Relaxed structures: YAgOSe

Films of YAgOSe with (11-20) faces were cut to different thicknesses. Each has the bulk's composition, and bare surfaces. Indices refer to the conventional cell of the ordered crystal (R-3m). The in-plane lattice was held at the bulk's, and all atoms relaxed.

The (11-20) surface of YAgOSe (R-3m), 3.9 Å film, relaxed in HSE06:
16
Lattice="11.0609 0.0026 0 -1.4408 6.7587 0 0 0 14.9744" pbc="T T F"
Se 7.188 2.525 6.079
Se 2.432 4.237 6.079
O 0.539 1.208 6.629
O 9.081 5.553 6.629
Y 9.49 0.694 6.883
Y 0.13 6.067 6.883
Ag 3.969 2.294 6.961
Ag 5.651 4.467 6.961
Ag 6.372 1.088 8.013
Ag 3.249 5.673 8.013
Y 0.851 2.688 8.092
Y 8.77 4.073 8.092
O 9.802 2.174 8.345
O -0.182 4.587 8.345
Se 3.152 0.857 8.896
Se 6.468 5.904 8.896

The (11-20) surface of YAgOSe (R-3m), 3.9 Å film, relaxed in PBEsol:
16
Lattice="10.9373 0.0006 0 -1.4259 6.6888 0 0 0 14.9744" pbc="T T F"
Se 7.103 2.575 6.061
Se 2.408 4.115 6.061
O 0.539 1.207 6.616
O 8.972 5.483 6.616
Y 9.371 0.697 6.86
Y 0.141 5.992 6.86
Ag 3.922 2.292 7.098
Ag 5.59 4.397 7.098
Ag 6.303 1.053 7.876
Ag 3.209 5.636 7.876
Y 0.854 2.648 8.114
Y 8.658 4.042 8.114
O 9.685 2.138 8.358
O -0.174 4.551 8.358
Se 3.121 0.77 8.913
Se 6.39 5.919 8.913

The (11-20) surface of YAgOSe (R-3m), 3.9 Å film, relaxed in r2SCAN:
16
Lattice="11.1095 0.0183 0 -1.4375 6.7435 0 0 0 14.9744" pbc="T T F"
Se 7.242 2.571 6.063
Se 2.43 4.19 6.063
O 0.542 1.213 6.619
O 9.13 5.549 6.619
Y 9.533 0.715 6.864
Y 0.139 6.047 6.864
Ag 3.993 2.319 7.055
Ag 5.679 4.443 7.055
Ag 6.397 1.071 7.919
Ag 3.275 5.69 7.919
Y 0.858 2.675 8.11
Y 8.814 4.086 8.11
O 9.848 2.177 8.355
O -0.176 4.585 8.355
Se 3.149 0.819 8.912
Se 6.523 5.943 8.912

The (11-20) surface of YAgOSe (R-3m), 3.9 Å film, relaxed in r2SCAN+rVV10:
16
Lattice="11.0648 0.0196 0 -1.4309 6.7123 0 0 0 14.9744" pbc="T T F"
Se 7.207 2.561 6.062
Se 2.427 4.171 6.062
O 0.542 1.214 6.614
O 9.092 5.518 6.614
Y 9.489 0.713 6.858
Y 0.145 6.019 6.858
Ag 3.984 2.3 7.047
Ag 5.65 4.432 7.047
Ag 6.365 1.075 7.927
Ag 3.269 5.656 7.927
Y 0.86 2.663 8.116
Y 8.774 4.069 8.116
O 9.807 2.162 8.361
O -0.173 4.57 8.361
Se 3.142 0.815 8.912
Se 6.492 5.917 8.912

The (11-20) surface of YAgOSe (R-3m), 5.9 Å film, relaxed in HSE06:
24
Lattice="11.0609 0.0026 0 -1.4408 6.7587 0 0 0 16.9489" pbc="T T F"
Se 7.186 2.538 6.057
Se 2.434 4.223 6.057
Ag 4.671 1.979 6.529
Ag 4.949 4.783 6.529
Y 9.542 0.757 6.733
Y 0.079 6.004 6.733
O 0.569 1.2 6.75
O 9.051 5.561 6.75
Se 3.32 0.851 8.474
Ag 6.698 1.686 8.474
O 9.721 2.09 8.474
Y 0.922 2.558 8.474
Y 8.698 4.204 8.474
O -0.101 4.672 8.474
Ag 2.922 5.076 8.474
Se 6.3 5.911 8.474
Y 9.542 0.757 10.216
O 0.569 1.2 10.199
O 9.051 5.561 10.199
Y 0.079 6.004 10.216
Ag 4.671 1.979 10.42
Ag 4.949 4.783 10.42
Se 7.186 2.538 10.892
Se 2.434 4.223 10.892

The (11-20) surface of YAgOSe (R-3m), 5.9 Å film, relaxed in PBEsol:
24
Lattice="10.9373 0.0006 0 -1.4259 6.6888 0 0 0 16.9489" pbc="T T F"
Se 7.006 2.591 6.093
Se 2.505 4.099 6.093
Ag 4.473 2.032 6.62
Ag 5.039 4.658 6.62
Y 9.42 0.769 6.737
O 0.576 1.191 6.742
O 8.935 5.498 6.742
Y 0.092 5.921 6.737
Se 3.298 0.709 8.474
Ag 6.538 1.755 8.474
O 9.615 2.081 8.474
Y 0.947 2.517 8.474
Y 8.564 4.172 8.474
O -0.103 4.608 8.474
Ag 2.973 4.934 8.474
Se 6.213 5.981 8.474
Y 9.42 0.769 10.212
O 0.576 1.191 10.207
O 8.935 5.498 10.207
Y 0.092 5.921 10.212
Ag 4.473 2.032 10.329
Ag 5.039 4.658 10.329
Se 7.006 2.591 10.856
Se 2.505 4.099 10.856

The (11-20) surface of YAgOSe (R-3m), 5.9 Å film, relaxed in r2SCAN:
24
Lattice="11.1095 0.0183 0 -1.4375 6.7435 0 0 0 16.9489" pbc="T T F"
Se 7.25 2.537 6.04
Se 2.422 4.225 6.04
Ag 4.78 1.981 6.622
Ag 4.892 4.781 6.622
Y 9.582 0.765 6.717
O 0.567 1.209 6.737
O 9.105 5.553 6.737
Y 0.09 5.997 6.717
Se 3.321 0.876 8.474
Ag 6.806 1.697 8.474
O 9.765 2.092 8.474
Y 0.919 2.56 8.474
Y 8.753 4.202 8.474
O -0.093 4.67 8.474
Ag 2.866 5.065 8.474
Se 6.351 5.885 8.474
Y 9.582 0.765 10.231
O 0.567 1.209 10.212
O 9.105 5.553 10.212
Y 0.09 5.997 10.231
Ag 4.78 1.981 10.327
Ag 4.892 4.781 10.327
Se 7.25 2.537 10.908
Se 2.422 4.225 10.908

The (11-20) surface of YAgOSe (R-3m), 5.9 Å film, relaxed in r2SCAN+rVV10:
24
Lattice="11.0648 0.0196 0 -1.4309 6.7123 0 0 0 16.9489" pbc="T T F"
Se 7.186 2.562 6.058
Se 2.448 4.17 6.058
Ag 4.696 1.991 6.612
Ag 4.938 4.741 6.612
Y 9.537 0.771 6.718
O 0.568 1.205 6.736
O 9.066 5.527 6.736
Y 0.097 5.961 6.718
Se 3.311 0.829 8.474
Ag 6.716 1.711 8.474
O 9.722 2.089 8.474
Y 0.929 2.547 8.474
Y 8.705 4.184 8.474
O -0.088 4.643 8.474
Ag 2.918 5.021 8.474
Se 6.323 5.903 8.474
Y 9.537 0.771 10.231
O 0.568 1.205 10.213
O 9.066 5.527 10.213
Y 0.097 5.961 10.231
Ag 4.696 1.991 10.337
Ag 4.938 4.741 10.337
Se 7.186 2.562 10.891
Se 2.448 4.17 10.891

The (11-20) surface of YAgOSe (R-3m), 7.9 Å film, relaxed in HSE06:
32
Lattice="11.0609 0.0026 0 -1.4408 6.7587 0 0 0 18.9233" pbc="T T F"
Se 7.544 2.484 5.822
Se 2.076 4.277 5.822
Ag 3.652 2.548 6.713
Ag 5.968 4.213 6.713
Y 9.513 0.744 6.889
O 0.553 1.201 6.854
O 9.067 5.56 6.854
Y 0.107 6.018 6.889
Ag 6.098 1.375 7.699
Ag 3.523 5.386 7.699
Y 0.883 2.602 8.422
Y 8.737 4.159 8.422
Se 3.494 0.785 8.557
O 9.697 2.095 8.614
O -0.077 4.666 8.614
Se 6.127 5.976 8.557
O 0.643 1.287 10.31
O 8.977 5.475 10.31
Se 6.847 2.597 10.366
Se 2.773 4.165 10.366
Y 9.457 0.78 10.501
Y 0.163 5.982 10.501
Ag 4.243 2.007 11.224
Ag 5.377 4.755 11.224
Y 0.828 2.638 12.034
Y 8.792 4.123 12.034
O 9.787 2.181 12.069
O -0.167 4.58 12.069
Ag 6.688 0.834 12.21
Ag 2.932 5.927 12.21
Se 2.796 0.898 13.102
Se 6.824 5.864 13.102

The (11-20) surface of YAgOSe (R-3m), 7.9 Å film, relaxed in PBEsol:
32
Lattice="10.9373 0.0006 0 -1.4259 6.6888 0 0 0 18.9233" pbc="T T F"
Se 7.438 2.49 5.852
Se 2.073 4.199 5.852
O 0.542 1.202 6.843
O 8.97 5.487 6.843
Y 9.382 0.724 6.901
Ag 3.631 2.558 6.866
Ag 5.88 4.132 6.866
Y 0.129 5.965 6.901
Ag 6.027 1.34 7.682
Ag 3.485 5.349 7.682
Y 0.881 2.581 8.423
Y 8.63 4.108 8.423
Se 3.488 0.751 8.614
O 9.579 2.065 8.621
O -0.067 4.624 8.621
Se 6.023 5.939 8.614
O 0.646 1.28 10.303
Se 6.736 2.594 10.309
Se 2.775 4.095 10.309
O 8.866 5.409 10.303
Y 9.343 0.764 10.5
Y 0.168 5.926 10.5
Ag 4.198 2.005 11.242
Ag 5.314 4.685 11.242
Y 0.842 2.621 12.022
Y 8.669 4.069 12.022
Ag 6.593 0.787 12.057
O 9.683 2.143 12.08
O -0.171 4.546 12.08
Ag 2.918 5.902 12.057
Se 2.786 0.855 13.072
Se 6.725 5.835 13.072

The (11-20) surface of YAgOSe (R-3m), 7.9 Å film, relaxed in r2SCAN:
32
Lattice="11.1095 0.0183 0 -1.4375 6.7435 0 0 0 18.9233" pbc="T T F"
Se 7.576 2.505 5.827
Se 2.096 4.257 5.827
O 0.553 1.206 6.84
Ag 3.691 2.586 6.798
Ag 5.981 4.175 6.798
O 9.119 5.555 6.84
Y 9.551 0.755 6.878
Y 0.121 6.007 6.878
Ag 6.095 1.369 7.665
Ag 3.577 5.392 7.665
Y 0.893 2.6 8.42
Y 8.779 4.162 8.42
Se 3.51 0.764 8.573
O 9.742 2.102 8.613
O -0.07 4.659 8.613
Se 6.161 5.997 8.573
O 0.648 1.288 10.31
O 9.024 5.474 10.31
Se 6.88 2.626 10.351
Se 2.792 4.136 10.351
Y 9.498 0.79 10.503
Y 0.174 5.972 10.503
Ag 4.296 2.021 11.259
Ag 5.376 4.741 11.259
Y 0.84 2.635 12.046
Y 8.832 4.127 12.046
Ag 6.7 0.804 12.126
O 9.838 2.184 12.084
O -0.166 4.578 12.084
Ag 2.972 5.958 12.126
Se 2.814 0.885 13.096
Se 6.858 5.877 13.096

The (11-20) surface of YAgOSe (R-3m), 7.9 Å film, relaxed in r2SCAN+rVV10:
32
Lattice="11.0648 0.0196 0 -1.4309 6.7123 0 0 0 18.9233" pbc="T T F"
Se 7.53 2.494 5.84
Se 2.104 4.238 5.84
O 0.553 1.206 6.836
Ag 3.687 2.566 6.813
Ag 5.947 4.166 6.813
O 9.081 5.526 6.836
Y 9.508 0.752 6.879
Y 0.126 5.98 6.879
Ag 6.076 1.372 7.705
Ag 3.558 5.36 7.705
Y 0.895 2.592 8.423
Y 8.739 4.14 8.423
Se 3.495 0.76 8.594
O 9.703 2.091 8.615
O -0.069 4.64 8.615
Se 6.139 5.972 8.594
O 0.646 1.284 10.309
Se 6.855 2.616 10.33
Se 2.779 4.116 10.33
O 8.987 5.448 10.309
Y 9.454 0.784 10.5
Y 0.18 5.948 10.5
Ag 4.274 2.004 11.218
Ag 5.36 4.728 11.218
Y 0.841 2.624 12.045
Y 8.793 4.108 12.045
Ag 6.663 0.81 12.11
O 9.796 2.17 12.088
O -0.162 4.562 12.088
Ag 2.971 5.922 12.11
Se 2.819 0.882 13.083
Se 6.815 5.85 13.083

The (11-20) surface of YAgOSe (R-3m), 9.9 Å film, relaxed in HSE06:
40
Lattice="11.0609 0.0026 0 -1.4408 6.7587 0 0 0 20.8978" pbc="T T F"
Se 7.564 2.5 5.794
Se 2.056 4.262 5.794
Ag 3.646 2.524 6.61
Ag 5.974 4.237 6.61
Y 9.561 0.794 6.856
O 0.595 1.19 6.895
O 9.025 5.571 6.895
Y 0.059 5.968 6.856
Ag 6.103 1.471 7.717
Ag 3.517 5.29 7.717
Se 3.467 0.703 8.397
Se 6.153 6.058 8.397
Y 0.919 2.587 8.526
Y 8.702 4.175 8.526
O 9.746 2.098 8.63
O -0.126 4.663 8.63
Y 9.479 0.83 10.449
O 0.654 1.265 10.449
Ag 4.518 2 10.449
Se 7.047 2.618 10.449
Se 2.573 4.144 10.449
Ag 5.103 4.761 10.449
O 8.967 5.496 10.449
Y 0.141 5.931 10.449
O 9.746 2.098 12.267
O -0.126 4.663 12.267
Y 0.919 2.587 12.372
Y 8.702 4.175 12.372
Se 3.467 0.703 12.501
Se 6.153 6.058 12.501
Ag 6.103 1.471 13.181
Ag 3.517 5.29 13.181
Y 9.561 0.794 14.042
O 0.595 1.19 14.003
O 9.025 5.571 14.003
Y 0.059 5.968 14.042
Ag 3.646 2.524 14.287
Ag 5.974 4.237 14.287
Se 7.564 2.5 15.104
Se 2.056 4.262 15.104

The (11-20) surface of YAgOSe (R-3m), 9.9 Å film, relaxed in PBEsol:
40
Lattice="10.9373 0.0006 0 -1.4259 6.6888 0 0 0 20.8978" pbc="T T F"
Se 7.418 2.498 5.872
Se 2.093 4.192 5.872
Ag 3.651 2.518 6.797
Ag 5.86 4.172 6.797
Y 9.435 0.782 6.865
O 0.59 1.191 6.882
O 8.921 5.499 6.882
Y 0.077 5.907 6.865
Ag 6.032 1.472 7.828
Ag 3.479 5.218 7.828
Se 3.425 0.644 8.463
Y 0.921 2.565 8.525
Y 8.59 4.124 8.525
Se 6.087 6.045 8.463
O 9.629 2.075 8.632
O -0.118 4.614 8.632
Y 9.371 0.81 10.449
O 0.652 1.265 10.449
Ag 4.45 1.999 10.449
Se 6.951 2.582 10.449
Se 2.561 4.108 10.449
Ag 5.061 4.69 10.449
O 8.859 5.425 10.449
Y 0.141 5.879 10.449
O 9.629 2.075 12.266
O -0.118 4.614 12.266
Se 3.425 0.644 12.435
Y 0.921 2.565 12.372
Y 8.59 4.124 12.372
Se 6.087 6.045 12.435
Ag 6.032 1.472 13.07
Ag 3.479 5.218 13.07
Y 9.435 0.782 14.033
O 0.59 1.191 14.016
O 8.921 5.499 14.016
Y 0.077 5.907 14.033
Ag 3.651 2.518 14.101
Ag 5.86 4.172 14.101
Se 7.418 2.498 15.026
Se 2.093 4.192 15.026

The (11-20) surface of YAgOSe (R-3m), 9.9 Å film, relaxed in r2SCAN:
40
Lattice="11.1095 0.0183 0 -1.4375 6.7435 0 0 0 20.8978" pbc="T T F"
Se 7.578 2.517 5.823
Se 2.094 4.244 5.823
Ag 3.699 2.559 6.72
Ag 5.973 4.203 6.72
Y 9.6 0.805 6.841
Y 0.072 5.957 6.841
O 0.597 1.195 6.874
O 9.075 5.567 6.874
Ag 6.103 1.468 7.738
Ag 3.569 5.294 7.738
Se 3.466 0.681 8.433
Se 6.206 6.081 8.433
Y 0.925 2.585 8.519
Y 8.747 4.177 8.519
O 9.792 2.108 8.622
O -0.12 4.654 8.622
Y 9.521 0.84 10.449
O 0.653 1.268 10.449
Ag 4.599 1.998 10.449
Se 7.094 2.64 10.449
Se 2.577 4.122 10.449
Ag 5.073 4.763 10.449
O 9.019 5.493 10.449
Y 0.151 5.921 10.449
O 9.792 2.108 12.276
O -0.12 4.654 12.276
Y 0.925 2.585 12.379
Y 8.747 4.177 12.379
Se 3.466 0.681 12.465
Se 6.206 6.081 12.465
Ag 6.103 1.468 13.16
Ag 3.569 5.294 13.16
O 0.597 1.195 14.024
O 9.075 5.567 14.024
Y 9.6 0.805 14.057
Y 0.072 5.957 14.057
Ag 3.699 2.559 14.178
Ag 5.973 4.203 14.178
Se 7.578 2.517 15.075
Se 2.094 4.244 15.075

The (11-20) surface of YAgOSe (R-3m), 9.9 Å film, relaxed in r2SCAN+rVV10:
40
Lattice="11.0648 0.0196 0 -1.4309 6.7123 0 0 0 20.8978" pbc="T T F"
Se 7.513 2.505 5.855
Se 2.121 4.227 5.855
Ag 3.707 2.527 6.743
Ag 5.927 4.205 6.743
Y 9.555 0.804 6.84
Y 0.079 5.928 6.84
O 0.595 1.195 6.868
O 9.039 5.537 6.868
Ag 6.091 1.498 7.838
Ag 3.543 5.234 7.838
Se 3.436 0.666 8.454
Y 0.926 2.572 8.518
Y 8.708 4.16 8.518
Se 6.198 6.066 8.454
O 9.75 2.1 8.622
O -0.116 4.632 8.622
Y 9.482 0.833 10.449
O 0.65 1.269 10.449
Ag 4.567 1.991 10.449
Se 7.058 2.626 10.449
Se 2.576 4.106 10.449
Ag 5.067 4.741 10.449
O 8.984 5.463 10.449
Y 0.152 5.899 10.449
O 9.75 2.1 12.276
O -0.116 4.632 12.276
Se 3.436 0.666 12.444
Y 0.926 2.572 12.38
Y 8.708 4.16 12.38
Se 6.198 6.066 12.444
Ag 6.091 1.498 13.06
Ag 3.543 5.234 13.06
O 0.595 1.195 14.03
O 9.039 5.537 14.03
Y 9.555 0.804 14.058
Y 0.079 5.928 14.058
Ag 3.707 2.527 14.155
Ag 5.927 4.205 14.155
Se 7.513 2.505 15.042
Se 2.121 4.227 15.042
